MnFeAl (I4mm)

The starting structure is a calculated one from the Alexandria database (agm003158736).

How was it computed?
VASP relaxed the cell in PBEsol, with PBE PAW potentials (Al, Mn_pv, Fe), a 500 eV cutoff, Gaussian smearing of 0.1 eV. That geometry also served for r2SCAN-L (VASP) and LDA (GPAW). A copy was also relaxed with the machine-learned potential SevenNet-l3i5.

Computing times, on virtual CPUs of a shared Intel Xeon server
Method | k-points | One run
PBEsol (VASP) | 13×13×13 | not given
LDA (GPAW) | 13×13×13 | 5.6 min on 2 CPUs
r2SCAN-L (VASP) | 13×13×13 | not given
SevenNet-l3i5 | n/a | under 1 s on 1 CPU
One run is the wall time to compute the 3-atom cell from scratch, at fixed geometry with those k-points, plus any analysis of its bands, orbitals and charges, which differs between methods.

The formation energy's elemental references include antiferromagnetic fcc Mn. The Fermi velocity is from interpolated bands, which at times puts it 10 to 20% too low. r2SCAN-L is an orbital-free form of r2SCAN, which takes the density's Laplacian in place of the kinetic energy density. The density of states is a broadened average over interpolated bands, and can be 20% or more from the value at the Fermi level itself. The spins were started parallel, and another order may lie lower.

Where are the atoms?
Tetragonal, I4mm (No. 107), with a = 2.654 Å, c = 9.490 Å
Al 2a (0, 0, 0.322)
Mn 2a (0, 0, 0.002)
Fe 2a (0, 0, 0.649)

What does the calculation predict?
Formation energy (eV/atom): PBEsol gives −0.242, SevenNet-l3i5 gives −0.251
Spin moment per atom (μB): PBEsol gives 0.06, r2SCAN-L gives 0.51, LDA gives 0.00
Volume per atom (Å³): PBEsol gives 11.14, SevenNet-l3i5 gives 12.13
Bulk modulus (GPa): SevenNet-l3i5 gives 117
Density of states at E_F (states/eV per atom): PBEsol gives 1.01, r2SCAN-L gives 0.79, LDA gives 1.11
Mean Fermi velocity (10⁵ m/s): PBEsol gives 1.5, r2SCAN-L gives 2.3, LDA gives 1.4

It has no band gap in PBEsol, and the states at the Fermi level are mainly Mn d and Fe d. RPA@PBEsol in the program VASP has no result, as its orbitals don't keep the cell's spin state.

What is known of its stability?
At 0 K, SevenNet-l3i5 finds no imaginary vibration in a supercell of 24 atoms.